Relaxed structures: TiSiGe

In TiSiGe, a fraction x of the Ge atoms was replaced by Al. Every composition used one cell of 12 atoms with 4 of these sites, and the atoms and the lattice relaxed.

TiSiGe (Fdd2), relaxed in PW91 (GPAW):
{"group": "Fdd2", "cell": {"a": 4.948, "b": 8.691, "c": 8.485}, "sites": [["Ge", "8a", 0, 0, 0.4157], ["Si", "8a", 0, 0, 0.0827], ["Ti", "8a", 0, 0, 0.7516]]}

Ti4AlSi4Ge3 (C2), relaxed in PBEsol (VASP):
{"group": "C2", "cell": {"a": 8.674, "b": 8.354, "c": 4.879, "beta": 90.25}, "sites": [["Al", "2b", 0, 0.3327, 0.5], ["Ge", "2a", 0, 0.8375, 0], ["Ge", "4c", 0.2481, 0.0827, 0.7486], ["Si", "2a", 0, 0.1787, 0], ["Si", "2b", 0, 0.6628, 0.5], ["Si", "4c", 0.2485, 0.4153, 0.7457], ["Ti", "2a", 0, 0.5044, 0], ["Ti", "2b", 0, 0.9931, 0.5], ["Ti", "4c", 0.245, 0.7473, 0.7533]]}

Ti4AlSi4Ge3 (C2), relaxed in PW91 (GPAW):
{"group": "C2", "cell": {"a": 8.748, "b": 8.476, "c": 4.942, "beta": 90.29}, "sites": [["Al", "2b", 0, 0.3327, 0.5], ["Ge", "2a", 0, 0.8374, 0], ["Ge", "4c", 0.2479, 0.0827, 0.7494], ["Si", "2a", 0, 0.1804, 0], ["Si", "2b", 0, 0.6621, 0.5], ["Si", "4c", 0.2479, 0.4153, 0.744], ["Ti", "2a", 0, 0.5042, 0], ["Ti", "2b", 0, 0.9927, 0.5], ["Ti", "4c", 0.2449, 0.7472, 0.7534]]}

Ti4AlSi4Ge3 (C2), relaxed in PBE (CP2K):
{"group": "C2", "cell": {"a": 8.756, "b": 8.465, "c": 4.938, "beta": 90.28}, "sites": [["Al", "2b", 0, 0.3326, 0.5], ["Ge", "2a", 0, 0.8369, 0], ["Ge", "4c", 0.248, 0.0823, 0.7493], ["Si", "2a", 0, 0.1813, 0], ["Si", "2b", 0, 0.6622, 0.5], ["Si", "4c", 0.2476, 0.4158, 0.7439], ["Ti", "2a", 0, 0.5039, 0], ["Ti", "2b", 0, 0.9927, 0.5], ["Ti", "4c", 0.2451, 0.7471, 0.7531]]}

Ti2AlSi2Ge (C2), relaxed in r2SCAN (VASP):
{"group": "C2", "cell": {"a": 4.908, "b": 8.405, "c": 5.015, "beta": 119.23}, "sites": [["Al", "2a", 0, 0.8404, 0], ["Ge", "2b", 0, 0.5793, 0.5], ["Si", "2a", 0, 0.1756, 0], ["Si", "2b", 0, 0.9098, 0.5], ["Ti", "2a", 0, 0.501, 0], ["Ti", "2b", 0, 0.2439, 0.5]]}

Ti2AlSi2Ge (C2), relaxed in PBEsol (VASP):
{"group": "C2", "cell": {"a": 4.883, "b": 8.349, "c": 4.999, "beta": 119.22}, "sites": [["Al", "2a", 0, 0.8397, 0], ["Ge", "2b", 0, 0.5785, 0.5], ["Si", "2a", 0, 0.1761, 0], ["Si", "2b", 0, 0.9109, 0.5], ["Ti", "2a", 0, 0.5009, 0], ["Ti", "2b", 0, 0.2438, 0.5]]}

Ti2AlSi2Ge (C2), relaxed in PW91 (GPAW):
{"group": "C2", "cell": {"a": 4.942, "b": 8.46, "c": 5.039, "beta": 119.21}, "sites": [["Al", "2a", 0, 0.8396, 0], ["Ge", "2b", 0, 0.5784, 0.5], ["Si", "2a", 0, 0.1766, 0], ["Si", "2b", 0, 0.9109, 0.5], ["Ti", "2a", 0, 0.5007, 0], ["Ti", "2b", 0, 0.2437, 0.5]]}

Ti2AlSi2Ge (C2), relaxed in PBE (CP2K):
{"group": "C2", "cell": {"a": 4.935, "b": 8.445, "c": 5.04, "beta": 119.17}, "sites": [["Al", "2a", 0, 0.8394, 0], ["Ge", "2b", 0, 0.5783, 0.5], ["Si", "2a", 0, 0.1768, 0], ["Si", "2b", 0, 0.9112, 0.5], ["Ti", "2a", 0, 0.5005, 0], ["Ti", "2b", 0, 0.2438, 0.5]]}

Ti4Al3Si4Ge (C2), relaxed in PBEsol (VASP):
{"group": "C2", "cell": {"a": 8.772, "b": 8.344, "c": 4.896, "beta": 90.37}, "sites": [["Al", "2a", 0, 0.1752, 0], ["Al", "4c", 0.2473, 0.4105, 0.2479], ["Ge", "2b", 0, 0.6671, 0.5], ["Si", "2a", 0, 0.8475, 0], ["Si", "2b", 0, 0.3255, 0.5], ["Si", "4c", 0.248, 0.0754, 0.2446], ["Ti", "2a", 0, 0.514, 0], ["Ti", "2b", 0, 0.9996, 0.5], ["Ti", "4c", 0.2447, 0.7497, 0.2545]]}

Ti4Al3Si4Ge (C2), relaxed in PW91 (GPAW):
{"group": "C2", "cell": {"a": 8.84, "b": 8.448, "c": 4.949, "beta": 90.25}, "sites": [["Al", "2a", 0, 0.1751, 0], ["Al", "4c", 0.2471, 0.4105, 0.2486], ["Ge", "2b", 0, 0.6669, 0.5], ["Si", "2a", 0, 0.8484, 0], ["Si", "2b", 0, 0.3238, 0.5], ["Si", "4c", 0.2473, 0.0755, 0.2425], ["Ti", "2a", 0, 0.5141, 0], ["Ti", "2b", 0, 0.9993, 0.5], ["Ti", "4c", 0.2447, 0.7502, 0.2543]]}

Ti4Al3Si4Ge (C2), relaxed in PBE (CP2K):
{"group": "C2", "cell": {"a": 8.84, "b": 8.43, "c": 4.941, "beta": 90.24}, "sites": [["Al", "2a", 0, 0.1749, 0], ["Al", "4c", 0.2472, 0.4108, 0.2486], ["Ge", "2b", 0, 0.6671, 0.5], ["Si", "2a", 0, 0.8484, 0], ["Si", "2b", 0, 0.3236, 0.5], ["Si", "4c", 0.247, 0.0754, 0.2425], ["Ti", "2a", 0, 0.5136, 0], ["Ti", "2b", 0, 0.9994, 0.5], ["Ti", "4c", 0.2449, 0.7504, 0.2541]]}

TiAlSi (Fdd2), relaxed in r2SCAN (VASP):
{"group": "Fdd2", "cell": {"a": 4.928, "b": 8.852, "c": 8.364}, "sites": [["Al", "8a", 0, 0, 0.4153], ["Si", "8a", 0, 0, 0.081], ["Ti", "8a", 0, 0, 0.7537]]}

TiAlSi (Fdd2), relaxed in PBEsol (VASP):
{"group": "Fdd2", "cell": {"a": 4.908, "b": 8.829, "c": 8.323}, "sites": [["Al", "8a", 0, 0, 0.4158], ["Si", "8a", 0, 0, 0.0803], ["Ti", "8a", 0, 0, 0.7538]]}

TiAlSi (Fdd2), relaxed in PW91 (GPAW):
{"group": "Fdd2", "cell": {"a": 4.956, "b": 8.892, "c": 8.422}, "sites": [["Al", "8a", 0, 0, 0.4155], ["Si", "8a", 0, 0, 0.0804], ["Ti", "8a", 0, 0, 0.7541]]}

TiAlSi (Fdd2), relaxed in PBE (CP2K):
{"group": "Fdd2", "cell": {"a": 4.948, "b": 8.887, "c": 8.397}, "sites": [["Al", "8a", 0, 0, 0.4157], ["Si", "8a", 0, 0, 0.0803], ["Ti", "8a", 0, 0, 0.754]]}
